Relaxed structures: W2Mo2S3Se5

One point defect at a time was put into W2Mo2S3Se5: W-on-Mo antisite (next to 3 S and 3 Se); S-on-Mo antisite (next to 6 Se). The perfect cell has 36 atoms. Its lattice was held, and the atoms relaxed.

W2Mo2S3Se5 (P3m1), relaxed in PBE+D3(BJ) (VASP):
{"group": "P3m1", "cell": {"a": 3.228, "c": 25.041}, "sites": [["Mo", "1a", 0, 0, 0.8744], ["Mo", "1b", "1/3", "2/3", 0.628], ["S", "1a", 0, 0, 0.0615], ["S", "1a", 0, 0, 0.1852], ["S", "1b", "1/3", "2/3", 0.8135], ["Se", "1a", 0, 0, 0.5604], ["Se", "1a", 0, 0, 0.6957], ["Se", "1b", "1/3", "2/3", 0.3036], ["Se", "1b", "1/3", "2/3", 0.4399], ["Se", "1b", "1/3", "2/3", 0.9425], ["W", "1a", 0, 0, 0.3717], ["W", "1b", "1/3", "2/3", 0.1233]]}

A neutral W-on-Mo antisite (next to 3 S and 3 Se) in W2Mo2S3Se5 (P3m1), 36-atom cell, relaxed in PBE+D3(BJ) (VASP):
{"group": "P31m", "cell": {"a": 5.592, "c": 25.041}, "sites": [["Mo", "2b", "1/3", "2/3", 0.8747], ["Mo", "3c", 0, 0.6667, 0.6279], ["S", "1a", 0, 0, 0.0616], ["S", "1a", 0, 0, 0.1853], ["S", "2b", "1/3", "2/3", 0.0616], ["S", "2b", "1/3", "2/3", 0.1853], ["S", "3c", 0, 0.6672, 0.8135], ["Se", "1a", 0, 0, 0.5603], ["Se", "1a", 0, 0, 0.6955], ["Se", "2b", "1/3", "2/3", 0.5603], ["Se", "2b", "1/3", "2/3", 0.6956], ["Se", "3c", 0, 0.6665, 0.9428], ["Se", "3c", 0, 0.6667, 0.3036], ["Se", "3c", 0, "2/3", 0.4399], ["W", "1a", 0, 0, 0.3717], ["W", "1a", 0, 0, 0.8743], ["W", "2b", "1/3", "2/3", 0.3717], ["W", "3c", 0, 0.6667, 0.1234]]}

A neutral S-on-Mo antisite (next to 6 Se) in W2Mo2S3Se5 (P3m1), 36-atom cell, relaxed in PBE+D3(BJ) (VASP):
36
Lattice="0 5.5919 0 -4.8427 -2.796 0 0 0 25.0407" pbc="T T T"
S -3.263 -0.011 1.546
S -0.034 -0.011 1.546
S -1.649 2.785 1.546
W -3.263 -1.875 3.094
W -1.649 0.921 3.094
W -0.034 3.717 3.094
S -3.263 -0.011 4.644
S -0.034 -0.011 4.643
S -1.649 2.785 4.644
Se -3.267 -1.877 7.575
Se -1.649 0.919 7.576
Se -0.036 3.718 7.576
W -3.265 -0.013 9.278
W -0.037 -0.012 9.286
W -1.651 2.785 9.278
Se -3.261 -1.874 10.988
Se -1.654 0.923 10.987
Se -0.036 3.711 10.987
Se -0.098 -0.047 13.833
Se -3.3 0.128 14.051
Se -1.547 2.684 14.051
Mo -1.492 0.813 15.739
Mo -0.05 3.907 15.739
S -2.569 -1.474 15.758
Se -3.301 0.137 17.434
Se -1.54 2.678 17.434
Se -0.112 -0.055 17.652
S -3.254 -1.87 20.414
S -1.644 0.927 20.413
S -0.027 3.718 20.413
Mo -3.256 -0.008 21.939
Mo -0.028 -0.007 21.935
Mo -1.643 2.79 21.939
Se -3.257 -1.872 23.643
Se -1.642 0.925 23.642
Se -0.028 3.722 23.642
